Crystal record: PtFeNi6 (Cmmm)

This crystal was derived from MnFeNi6 (Cmmm; itself made from Ni3Fe by substitution) by replacing Mn by Pt.

How was it computed?
Our DFT code relaxed the cell in PBEsol, with our DFT code's soft PAW datasets, plane waves to 420 eV, Gaussian smearing of 0.1 eV. That geometry also served for LDA (VASP). A copy was also relaxed with the machine-learned potential SevenNet-0 and r2SCAN (our DFT code).

Computing times, on virtual CPUs of a shared Intel Xeon (Granite Rapids) server
Method | k-points | One run
PBEsol (our DFT code) | 5×5×9 | 1.8 min on 12 CPUs
LDA (VASP) | 5×5×9 | not given
r2SCAN (our DFT code) | 5×5×9 | 2.3 min on 8 CPUs
SevenNet-0 | n/a | under 1 s on 1 CPU
One run is the wall time to compute the 16-atom cell from scratch, at fixed geometry with those k-points, plus any analysis of its bands, orbitals and charges, which differs between methods.

The density of states is a broadened average over interpolated bands, and can be 20% or more from the value at the Fermi level itself. The spins were started parallel, and another order may lie lower.

Where are the atoms?
Orthorhombic, Cmmm (No. 65), with a = 7.099 Å, b = 14.211 Å, c = 3.540 Å
Pt 4i (0, 0.3751, 0)
Fe 4i (0, 0.1250, 0)
Ni 4e (1/4, 1/4, 0), 8q (0.241, 0.1246, 1/2), 4j (0, 0.2461, 1/2), 4g (0.238, 0, 0), 2c (0, 1/2, 1/2), 2d (0, 0, 1/2)

What does the calculation predict?
Property | PBEsol | SevenNet-0 | r2SCAN | LDA
Formation energy (eV/atom) | −0.062 | −0.009 | −0.092 | n/a
Spin moment per atom (μB) | 0.87 | n/a | 0.99 | 0.80
Volume per atom (Å³) | 11.16 | 11.51 | 11.37 | n/a
Bulk modulus (GPa) | n/a | 213 | n/a | n/a
Density of states within 0.4 eV of E_F (states/eV per atom) | 1.18 | n/a | 0.92 | 1.29

It has no band gap in PBEsol, and the states at the Fermi level are mainly Ni d.

What is known of its stability?
At 0 K, SevenNet-0 finds no imaginary vibration in a supercell of 32 atoms.